Crystal record: KIn2CrF10 (Pmma)

The starting structure is that of RbIn3F10 (Pmma), with the In on one of its sites replaced by Cr, and Rb replaced by K.

Method
VASP relaxed the atoms and the lattice in PBE+U, with PBE PAW potentials (F, K_sv, Cr_pv, In_d), a 520 eV cutoff, Gaussian smearing of 0.05 eV, U = 3.7 eV on Cr d and 3×3×4 k-points along the computed cell's own vectors. r2SCAN was run once at that geometry, with no U, from the same starting spins. Its potential for Cr has the 3p shell in the core. The spins are collinear and spin–orbit coupling is left out, so no moment has an orbital part. An atom's moment is the part within a sphere round it, so the atoms' moments needn't add up to the cell's. In a test, such moments on V to Ni lay typically 0.2 to 0.4 μB from measured ordered moments. In a test, a search of spin orders like the one below ended with antiparallel spins for three in four known antiferromagnets, and with parallel ones for seven in eight ferromagnets.

Computing times, on virtual CPUs of a shared Intel Xeon server
Method | k-points | Work | Runs | Total CPU time
PBE+U (VASP) | 3×3×4 | 1 cell of 28 atoms, relaxed | 5 | 3.4 h
r2SCAN (VASP) | 3×3×4 | 1 cell of 28 atoms, fixed geometry | 1 | 2 h
A total includes any relaxation, mostly from another method's geometry, and further runs for band edges, spin states, other properties or references, whose cells and meshes can differ.

The PBE+U formation energy is against the pure elements, each relaxed by the same method but with no U on Cr. It includes the fitted corrections of Wang et al. (2021) that the Materials Project uses: −0.462 eV for each F and −1.999 eV for each Cr. In a test on known compounds, such values lay typically 0.05 eV per atom from measured enthalpies, and over 0.18 in one case of ten. It doesn't show whether the crystal is stable against other compounds.

Structure
The crystal is orthorhombic (Pmma). Its 28-atom cell in POSCAR format:
KIn2CrF10
1.0
7.9207 0 0
0 7.7785 0
0 0 6.6151
F K Cr In
20 2 2 4
Direct
0.0511 0.188 0.1859
0.4489 0.812 0.1859
0.9489 0.188 0.8141
0.5511 0.812 0.8141
0.4489 0.188 0.1859
0.0511 0.812 0.1859
0.5511 0.188 0.8141
0.9489 0.812 0.8141
0 0 0.5
0.5 0 0.5
0.75 0 0.0713
0.25 0 0.9287
0.9584 0.5 0.6847
0.5416 0.5 0.6847
0.0416 0.5 0.3153
0.4584 0.5 0.3153
0.75 0.71 0.4008
0.75 0.29 0.4008
0.25 0.71 0.5992
0.25 0.29 0.5992
0.75 0.5 0.017
0.25 0.5 0.983
0.5 0 0
0 0 0
0.5 0.2694 0.5
0 0.7306 0.5
0 0.2694 0.5
0.5 0.7306 0.5

Spin moments in μB, in the same order of atoms:
PBE+U: 0.00 0.00 0.00 0.00 0.00 0.00 0.00 0.00 0.00 0.00 0.00 0.00 0.00 0.00 0.00 0.00 0.00 0.00 0.00 0.00 0.00 0.00 2.92 −2.92 0.00 0.00 0.00 0.00
r2SCAN: −0.01 0.01 −0.01 0.01 0.01 −0.01 0.01 −0.01 0.00 0.00 0.00 0.00 0.00 0.00 0.00 0.00 0.00 0.00 0.00 0.00 0.00 0.00 2.88 −2.88 0.00 0.00 0.00 0.00

Results
Property | Method and value
Net spin moment of the 28-atom cell | PBE+U gives 0.00 μB, r2SCAN gives 0.00 μB
Formation energy | PBE+U gives −2.939 eV/atom
Volume | PBE+U gives 14.56 Å³ per atom

In PBE+U the state given has antiparallel spins that cancel, and a gap at the computed k-points. Its spins started with sizes of 4 μB on Cr. The crystal was first relaxed from a start with parallel spins, and one other pattern of signs was then tried at that geometry. That lay 3 meV per atom of Cr below the first state, so it was relaxed in its turn and is the one given. The first had parallel spins, with a net moment of 6.00 μB for this cell. So small a difference leaves the true order open. The relaxation kept the symmetry of the atoms and their starting spins. Any distortions of under 0.02 Å were then averaged out.